Crystal record: LaAgMgGa4 (P4/mmm)

LaAgMgGa4 was derived from LaAgIn5 (P4/mmm) by replacing 20% of the In by Mg in an ordered pattern, then replacing In by Ga.

r2SCAN: meta-GGA DFT (our DFT code), gave the structure
HSE06: hybrid DFT (our DFT code), relaxed for itself
PBEsol: plane-wave DFT (our DFT code), relaxed for itself
PET-OMAD-S: machine-learned potential, relaxed for itself

Computing times, on virtual CPUs of a shared AMD EPYC server
Method | k-points | One run
r2SCAN (our DFT code) | 7×7×5 | 32 s on 1 CPU
r2SCAN (VASP) | 7×7×5 | not given
PBEsol (our DFT code) | 7×7×5 | 21 s on 1 CPU
r2SCAN+rVV10 (VASP) | 7×7×5 | not given
HSE06 (our DFT code) | 6×6×4 | 54 s on 2 CPUs
HSE12s (our DFT code) | 6×6×4 | 54 s on 2 CPUs
PET-OMAD-S | n/a | under 1 s on 1 CPU
One run is the wall time to compute the 7-atom cell from scratch, at fixed geometry with those k-points, plus any analysis of its bands, orbitals and charges, which differs between methods.

HSE06 tends to make a metal's bands too wide and its moments too large, so a GGA is often nearer to measurement. The density of states is a broadened average over interpolated bands, and can be 20% or more from the value at the Fermi level itself.

data_LaAgMgGa4
_symmetry_space_group_name_H-M 'P4/mmm'
_symmetry_Int_Tables_number 123
_cell_length_a 4.63
_cell_length_b 4.63
_cell_length_c 6.946
_cell_angle_alpha 90
_cell_angle_beta 90
_cell_angle_gamma 90
loop_
_atom_site_label
_atom_site_fract_x
_atom_site_fract_y
_atom_site_fract_z
Ag1 0 0 0.5
Mg1 0.5 0.5 0
Ga1 0 0.5 0.3019
La1 0 0 0

Formation energy (eV/atom): r2SCAN gives −0.268, HSE06 gives −0.294, PBEsol gives −0.293, PET-OMAD-S gives −0.273
Volume per atom (Å³): r2SCAN gives 21.27, HSE06 gives 21.44, PBEsol gives 20.68, PET-OMAD-S gives 20.54
Bulk modulus (GPa): HSE06 gives 61, PBEsol gives 67, PET-OMAD-S gives 62
Density of states at E_F (states/eV per atom): r2SCAN gives 0.43, HSE06 gives 0.37, PBEsol gives 0.43
Shear modulus (GPa): HSE06 gives 37, PBEsol gives 38, PET-OMAD-S gives 32
Debye temperature from elasticity (K): HSE06 gives 294, PBEsol gives 296, PET-OMAD-S gives 272

It has no band gap in r2SCAN. It has none in HSE06 or HSE12s either.

At 0 K, r2SCAN finds no imaginary vibration at the zone centre, though PET-OMAD-S finds it unstable, with imaginary vibration in a supercell of 56 atoms (down to 35i cm⁻¹).